Relaxed structures: Ni2P

In Ni2P, a fraction x of the Ni atoms was replaced by Co. Every composition used one cell of 9 atoms with 6 of these sites, and the atoms and the lattice relaxed.

CoNiP (P-62m), relaxed in PBE (VASP):
{"group": "P-62m", "cell": {"a": 5.822, "c": 3.319}, "sites": [["Co", "3g", 0, 0.6082, 0.5], ["Ni", "3f", 0, 0.261, 0], ["P", "1b", 0, 0, 0.5], ["P", "2c", "1/3", "2/3", 0]]}

Co2P (P-62m), spin-polarized, relaxed in PBE (VASP):
{"group": "P-62m", "cell": {"a": 5.722, "c": 3.402}, "sites": [["Co", "3f", 0, 0.2587, 0], ["Co", "3g", 0, 0.6018, 0.5], ["P", "1b", 0, 0, 0.5], ["P", "2c", "1/3", "2/3", 0]]}
